Relaxed structures: TaNb4N5

In TaNb4N5, every N atom was replaced by C or P. Each began in the structure of TaNb4N5, and the atoms and the lattice relaxed within its symmetry.

TaNb4C5 (P-6m2), relaxed in PBE (Quantum ESPRESSO):
{"group": "P-6m2", "cell": {"a": 3.054, "c": 14.379}, "sites": [["C", "1c", "1/3", "2/3", 0], ["C", "2h", "1/3", "2/3", 0.2], ["C", "2h", "1/3", "2/3", 0.4006], ["Nb", "2i", "2/3", "1/3", 0.1], ["Nb", "2i", "2/3", "1/3", 0.2999], ["Ta", "1f", "2/3", "1/3", 0.5]]}

TaNb4P5 (P-6m2), relaxed in PBE (Quantum ESPRESSO):
{"group": "P-6m2", "cell": {"a": 3.328, "c": 16.68}, "sites": [["Nb", "2i", "2/3", "1/3", 0.1], ["Nb", "2i", "2/3", "1/3", 0.3001], ["P", "1c", "1/3", "2/3", 0], ["P", "2h", "1/3", "2/3", 0.2], ["P", "2h", "1/3", "2/3", 0.4], ["Ta", "1f", "2/3", "1/3", 0.5]]}

TaNb4C5 (P-6m2), held on the lattice of TaNb4N5, relaxed in PBE (Quantum ESPRESSO):
{"group": "P-6m2", "cell": {"a": 2.958, "c": 14.425}, "sites": [["C", "1c", "1/3", "2/3", 0], ["C", "2h", "1/3", "2/3", 0.2], ["C", "2h", "1/3", "2/3", 0.4002], ["Nb", "2i", "2/3", "1/3", 0.1], ["Nb", "2i", "2/3", "1/3", 0.2999], ["Ta", "1f", "2/3", "1/3", 0.5]]}
